Relaxed structures: MoGe2

In MoGe2, one Ge atom in 18 was replaced by Na, Sc or Ta. All runs used one cell of 27 atoms, in which the atoms and the lattice relaxed.

Na substituting for Ge in MoGe2 (I4/mmm), 1 in 18, relaxed in r2SCAN:
{"group": "I4mm", "cell": {"a": 9.94, "c": 8.327}, "sites": [["Ge", "2a", 0, 0, 0.3163], ["Ge", "8c", 0.1666, 0.1666, 0.5021], ["Ge", "8c", 0.1668, 0.1668, 0.8254], ["Ge", "8d", 0, 0.3257, 0.0084], ["Ge", "8d", 0, 0.336, 0.3325], ["Mo", "2a", 0, 0, 0.6471], ["Mo", "8c", 0.1735, 0.1735, 0.1762], ["Mo", "8d", 0, 0.3357, 0.6664], ["Na", "2a", 0, 0, 0.9924]]}

Na substituting for Ge in MoGe2 (I4/mmm), 1 in 18, relaxed in PBEsol:
{"group": "I4mm", "cell": {"a": 9.875, "c": 8.311}, "sites": [["Ge", "2a", 0, 0, 0.3168], ["Ge", "8c", 0.1661, 0.1661, 0.8261], ["Ge", "8c", 0.1666, 0.1666, 0.5018], ["Ge", "8d", 0, 0.3264, 0.0078], ["Ge", "8d", 0, 0.3359, 0.3324], ["Mo", "2a", 0, 0, 0.6488], ["Mo", "8c", 0.1733, 0.1733, 0.1759], ["Mo", "8d", 0, 0.3355, 0.6662], ["Na", "2a", 0, 0, 0.9938]]}

Na substituting for Ge in MoGe2 (I4/mmm), 1 in 18, relaxed in HSE06:
{"group": "I4mm", "cell": {"a": 9.888, "c": 8.299}, "sites": [["Ge", "2a", 0, 0, 0.3163], ["Ge", "8c", 0.1667, 0.1667, 0.5024], ["Ge", "8c", 0.1673, 0.1673, 0.8255], ["Ge", "8d", 0, 0.3261, 0.0083], ["Ge", "8d", 0, 0.3356, 0.3323], ["Mo", "2a", 0, 0, 0.6468], ["Mo", "8c", 0.1733, 0.1733, 0.176], ["Mo", "8d", 0, 0.3356, 0.6665], ["Na", "2a", 0, 0, 0.9923]]}

Sc substituting for Ge in MoGe2 (I4/mmm), 1 in 18, relaxed in r2SCAN:
{"group": "I4mm", "cell": {"a": 9.962, "c": 8.312}, "sites": [["Ge", "2a", 0, 0, 0.3223], ["Ge", "8c", 0.1662, 0.1662, 0.5032], ["Ge", "8c", 0.1674, 0.1674, 0.8238], ["Ge", "8d", 0, 0.3293, 0.0074], ["Ge", "8d", 0, 0.3359, 0.3319], ["Mo", "2a", 0, 0, 0.6535], ["Mo", "8c", 0.1713, 0.1713, 0.1752], ["Mo", "8d", 0, 0.3356, 0.6657], ["Sc", "2a", 0, 0, 0.9953]]}

Sc substituting for Ge in MoGe2 (I4/mmm), 1 in 18, relaxed in PBEsol:
{"group": "I4mm", "cell": {"a": 9.895, "c": 8.295}, "sites": [["Ge", "2a", 0, 0, 0.3226], ["Ge", "8c", 0.1663, 0.1663, 0.5029], ["Ge", "8c", 0.1671, 0.1671, 0.8245], ["Ge", "8d", 0, 0.3294, 0.0069], ["Ge", "8d", 0, 0.3357, 0.3319], ["Mo", "2a", 0, 0, 0.6549], ["Mo", "8c", 0.1711, 0.1711, 0.175], ["Mo", "8d", 0, 0.3354, 0.6654], ["Sc", "2a", 0, 0, 0.9964]]}

Sc substituting for Ge in MoGe2 (I4/mmm), 1 in 18, relaxed in HSE06:
{"group": "I4mm", "cell": {"a": 9.914, "c": 8.28}, "sites": [["Ge", "2a", 0, 0, 0.3227], ["Ge", "8c", 0.1661, 0.1661, 0.5034], ["Ge", "8c", 0.1675, 0.1675, 0.8238], ["Ge", "8d", 0, 0.3297, 0.0073], ["Ge", "8d", 0, 0.3359, 0.3317], ["Mo", "2a", 0, 0, 0.654], ["Mo", "8c", 0.1712, 0.1712, 0.175], ["Mo", "8d", 0, 0.3356, 0.6657], ["Sc", "2a", 0, 0, 0.996]]}

Ta substituting for Ge in MoGe2 (I4/mmm), 1 in 18, relaxed in r2SCAN:
{"group": "I4mm", "cell": {"a": 9.977, "c": 8.282}, "sites": [["Ge", "2a", 0, 0, 0.329], ["Ge", "8c", 0.166, 0.166, 0.8265], ["Ge", "8c", 0.1668, 0.1668, 0.5049], ["Ge", "8d", 0, 0.3327, 0.0038], ["Ge", "8d", 0, 0.3344, 0.3296], ["Mo", "2a", 0, 0, 0.6675], ["Mo", "8c", 0.1675, 0.1675, 0.1698], ["Mo", "8d", 0, 0.3343, 0.6651], ["Ta", "2a", 0, 0, 0.0048]]}

Ta substituting for Ge in MoGe2 (I4/mmm), 1 in 18, relaxed in PBEsol:
{"group": "I4mm", "cell": {"a": 9.909, "c": 8.277}, "sites": [["Ge", "2a", 0, 0, 0.3293], ["Ge", "8c", 0.1661, 0.1661, 0.827], ["Ge", "8c", 0.1667, 0.1667, 0.5044], ["Ge", "8d", 0, 0.3327, 0.0034], ["Ge", "8d", 0, 0.3342, 0.3299], ["Mo", "2a", 0, 0, 0.668], ["Mo", "8c", 0.1676, 0.1676, 0.1698], ["Mo", "8d", 0, 0.3342, 0.6649], ["Ta", "2a", 0, 0, 0.0054]]}

Ta substituting for Ge in MoGe2 (I4/mmm), 1 in 18, relaxed in HSE06:
{"group": "I4mm", "cell": {"a": 9.934, "c": 8.246}, "sites": [["Ge", "2a", 0, 0, 0.3291], ["Ge", "8c", 0.1662, 0.1662, 0.8262], ["Ge", "8c", 0.1668, 0.1668, 0.5052], ["Ge", "8d", 0, 0.333, 0.004], ["Ge", "8d", 0, 0.3344, 0.3294], ["Mo", "2a", 0, 0, 0.6678], ["Mo", "8c", 0.1674, 0.1674, 0.1697], ["Mo", "8d", 0, 0.3342, 0.6651], ["Ta", "2a", 0, 0, 0.005]]}
